Ti6Co7Al16 (Fm-3m)

The starting structure is Materials Project mp-1192877.

VASP relaxed the atoms and the lattice in PBE, with PBE PAW potentials (Al, Ti_pv, Co), a 520 eV cutoff, Gaussian smearing of 0.1 eV and 4×4×4 k-points along the computed cell's own vectors. The spins are collinear and spin–orbit coupling is left out, so no moment has an orbital part. An atom's moment is the part within a sphere round it, so the atoms' moments needn't add up to the cell's.

Computing times, on virtual CPUs of a shared server
Method | k-points | Work | Runs | Total CPU time
PBE (VASP) | 4×4×4 | 1 cell of 29 atoms, relaxed | 5 | 4.6 h
A total includes any relaxation, mostly from another method's geometry, and further runs for band edges, spin states, other properties or references, whose cells and meshes can differ.

The PBE formation energy is against the pure elements, each relaxed by the same method, and has no fitted corrections. In a test on known compounds, such values lay typically 0.05 eV per atom from measured enthalpies, and over 0.18 in one case of ten. It doesn't show whether the crystal is stable against other compounds.

The crystal is cubic, Fm-3m (No. 225), with a = 11.771 Å. These and the sites are of the conventional cell, and the computed one has 29 atoms.

Element | Site | Position | Spin moment in PBE (μB)
Al | 32f | 0.1188, 0.1188, 0.1188 | 0.00
Al | 32f | 0.1603, 0.1603, 0.3397 | 0.00
Ti | 24e | 0, 0, 0.3130 | 0.00
Co | 4a | 0, 0, 0 | 0.00
Co | 24d | 0, 1/4, 1/4 | 0.00

Net spin moment of the 29-atom cell: PBE gives 0.00 μB
Formation energy: PBE gives −0.511 eV/atom
Volume: PBE gives 14.06 Å³ per atom

In PBE the state given has no atom with a moment of 0.1 μB or more, and no gap or one of under 0.1 eV. Its spins started with sizes of 2.5 μB on Co. The crystal was first relaxed from a start with parallel spins, and two other patterns of signs were then tried at that geometry. Both ended with much the same moments as the first. An order that wasn't tried may lie lower. The relaxation kept the symmetry of the atoms and their starting spins. Any distortions of under 0.02 Å were then averaged out.